Relaxed structures: Mg2SeI2

Sheets with different numbers of (0001) layers were taken from layered Mg2SeI2, stacked as in the bulk. Indices refer to the conventional cell of the ordered crystal (P-3m1). Each sheet stands free in vacuum, and its atoms and in-plane lattice relaxed.

Mg2SeI2 (P-3m1), relaxed in optB86b-vdW (VASP):
{"group": "P-3m1", "cell": {"a": 4.022, "c": 10.083}, "sites": [["I", "2d", "1/3", "2/3", 0.6756], ["Mg", "2d", "1/3", "2/3", 0.1536], ["Se", "1a", 0, 0, 0]]}

Mg2SeI2 (P-3m1), relaxed in SCAN+rVV10 (VASP):
{"group": "P-3m1", "cell": {"a": 4.015, "c": 10.118}, "sites": [["I", "2d", "1/3", "2/3", 0.6785], ["Mg", "2d", "1/3", "2/3", 0.1524], ["Se", "1a", 0, 0, 0]]}

A sheet of Mg2SeI2 (P-3m1), 1 layer, relaxed in HSE06+D3 (VASP):
5
Lattice="4.0055 0 0 -2.0027 3.4688 0 0 0 19.6011" pbc="T T F"
I 0 2.313 6.551
Mg 2.003 1.156 8.26
Se 0 0 9.801
Mg 0 2.313 11.341
I 2.003 1.156 13.051

A sheet of Mg2SeI2 (P-3m1), 1 layer, relaxed in rVV10 (our DFT code):
5
Lattice="4.0628 0 0 -2.0314 3.5185 0 0 0 19.6011" pbc="T T F"
I 0 2.346 6.497
Mg 2.031 1.173 8.23
Se 0 0 9.801
Mg 0 2.346 11.371
I 2.031 1.173 13.104

A sheet of Mg2SeI2 (P-3m1), 1 layer, relaxed in r2SCAN+D3(BJ) (our DFT code):
5
Lattice="4.014 0 0 -2.007 3.4762 0 0 0 19.6011" pbc="T T F"
I 0 2.317 6.545
Mg 2.007 1.159 8.259
Se 0 0 9.801
Mg 0 2.317 11.343
I 2.007 1.159 13.057

A sheet of Mg2SeI2 (P-3m1), 1 layer, relaxed in optB86b-vdW (VASP):
5
Lattice="4.0194 0 0 -2.0097 3.4809 0 0 0 19.6011" pbc="T T F"
I 0 2.321 6.528
Mg 2.01 1.16 8.25
Se 0 0 9.801
Mg 0 2.321 11.351
I 2.01 1.16 13.073

A sheet of Mg2SeI2 (P-3m1), 1 layer, relaxed in SCAN+rVV10 (VASP):
5
Lattice="4.0148 0 0 -2.0074 3.477 0 0 0 19.6011" pbc="T T F"
I 0 2.318 6.548
Mg 2.007 1.159 8.258
Se 0 0 9.801
Mg 0 2.318 11.343
I 2.007 1.159 13.053

A sheet of Mg2SeI2 (P-3m1), 2 layers, relaxed in HSE06+D3 (VASP):
10
Lattice="4.0037 0 0 -2.0018 3.4673 0 0 0 29.7029" pbc="T T F"
I 0 2.312 6.446
Mg 2.002 1.156 8.155
Se 0 0 9.696
Mg 0 2.312 11.236
I 2.002 1.156 12.942
I 0 2.312 16.761
Mg 2.002 1.156 18.467
Se 0 0 20.007
Mg 0 2.312 21.548
I 2.002 1.156 23.257

A sheet of Mg2SeI2 (P-3m1), 2 layers, relaxed in rVV10 (our DFT code):
10
Lattice="4.0636 0 0 -2.0318 3.5192 0 0 0 29.7029" pbc="T T F"
I 0 2.346 6.501
Mg 2.032 1.173 8.233
Se 0 0 9.804
Mg 0 2.346 11.371
I 2.032 1.173 13.104
I 0 2.346 16.599
Mg 2.032 1.173 18.332
Se 0 0 19.899
Mg 0 2.346 21.47
I 2.032 1.173 23.202

A sheet of Mg2SeI2 (P-3m1), 2 layers, relaxed in r2SCAN+D3(BJ) (our DFT code):
10
Lattice="4.0121 0 0 -2.0061 3.4746 0 0 0 29.7029" pbc="T T F"
I 0 2.316 6.542
Mg 2.006 1.158 8.256
Se 0 0 9.798
Mg 0 2.316 11.338
I 2.006 1.158 13.05
I 0 2.316 16.653
Mg 2.006 1.158 18.365
Se 0 0 19.905
Mg 0 2.316 21.447
I 2.006 1.158 23.161

A sheet of Mg2SeI2 (P-3m1), 2 layers, relaxed in optB86b-vdW (VASP):
10
Lattice="4.0204 0 0 -2.0102 3.4817 0 0 0 29.7029" pbc="T T F"
I 0 2.321 6.532
Mg 2.01 1.161 8.255
Se 0 0 9.805
Mg 0 2.321 11.354
I 2.01 1.161 13.078
I 0 2.321 16.625
Mg 2.01 1.161 18.349
Se 0 0 19.898
Mg 0 2.321 21.448
I 2.01 1.161 23.17

A sheet of Mg2SeI2 (P-3m1), 2 layers, relaxed in SCAN+rVV10 (VASP):
10
Lattice="4.0138 0 0 -2.0069 3.476 0 0 0 29.7029" pbc="T T F"
I 0 2.317 6.497
Mg 2.007 1.159 8.209
Se 0 0 9.754
Mg 0 2.317 11.298
I 2.007 1.159 13.012
I 0 2.317 16.691
Mg 2.007 1.159 18.405
Se 0 0 19.949
Mg 0 2.317 21.494
I 2.007 1.159 23.206

A sheet of Mg2SeI2 (P-3m1), 3 layers, relaxed in HSE06+D3 (VASP):
15
Lattice="4.0033 0 0 -2.0016 3.4669 0 0 0 39.8048" pbc="T T F"
I 0 2.311 6.345
Mg 2.002 1.156 8.055
Se 0 0 9.595
Mg 0 2.311 11.135
I 2.002 1.156 12.841
I 0 2.311 16.657
Mg 2.002 1.156 18.363
Se 0 0 19.902
Mg 0 2.311 21.442
I 2.002 1.156 23.147
I 0 2.311 26.964
Mg 2.002 1.156 28.67
Se 0 0 30.209
Mg 0 2.311 31.75
I 2.002 1.156 33.46

A sheet of Mg2SeI2 (P-3m1), 3 layers, relaxed in rVV10 (our DFT code):
15
Lattice="4.0665 0 0 -2.0332 3.5217 0 0 0 39.8048" pbc="T T F"
I 0 2.348 6.566
Mg 2.033 1.174 8.297
Se 0 0 9.866
Mg 0 2.348 11.43
I 2.033 1.174 13.159
I 0 2.348 16.612
Mg 2.033 1.174 18.339
Se 0 0 19.902
Mg 0 2.348 21.465
I 2.033 1.174 23.193
I 0 2.348 26.646
Mg 2.033 1.174 28.375
Se 0 0 29.939
Mg 0 2.348 31.508
I 2.033 1.174 33.239

A sheet of Mg2SeI2 (P-3m1), 3 layers, relaxed in r2SCAN+D3(BJ) (our DFT code):
15
Lattice="4.0115 0 0 -2.0057 3.474 0 0 0 39.8048" pbc="T T F"
I 0 2.316 6.56
Mg 2.006 1.158 8.274
Se 0 0 9.815
Mg 0 2.316 11.355
I 2.006 1.158 13.065
I 0 2.316 16.654
Mg 2.006 1.158 18.364
Se 0 0 19.902
Mg 0 2.316 21.441
I 2.006 1.158 23.151
I 0 2.316 26.739
Mg 2.006 1.158 28.45
Se 0 0 29.989
Mg 0 2.316 31.531
I 2.006 1.158 33.245

A sheet of Mg2SeI2 (P-3m1), 3 layers, relaxed in optB86b-vdW (VASP):
15
Lattice="4.0209 0 0 -2.0105 3.4822 0 0 0 39.8048" pbc="T T F"
I 0 2.321 6.538
Mg 2.01 1.161 8.261
Se 0 0 9.811
Mg 0 2.321 11.36
I 2.01 1.161 13.084
I 0 2.321 16.629
Mg 2.01 1.161 18.353
Se 0 0 19.902
Mg 0 2.321 21.452
I 2.01 1.161 23.176
I 0 2.321 26.72
Mg 2.01 1.161 28.445
Se 0 0 29.994
Mg 0 2.321 31.544
I 2.01 1.161 33.267

A sheet of Mg2SeI2 (P-3m1), 3 layers, relaxed in SCAN+rVV10 (VASP):
15
Lattice="4.0128 0 0 -2.0064 3.4752 0 0 0 39.8048" pbc="T T F"
I 0 2.317 6.412
Mg 2.006 1.158 8.125
Se 0 0 9.672
Mg 0 2.317 11.217
I 2.006 1.158 12.933
I 0 2.317 16.637
Mg 2.006 1.158 18.354
Se 0 0 19.902
Mg 0 2.317 21.451
I 2.006 1.158 23.167
I 0 2.317 26.871
Mg 2.006 1.158 28.588
Se 0 0 30.133
Mg 0 2.317 31.68
I 2.006 1.158 33.393
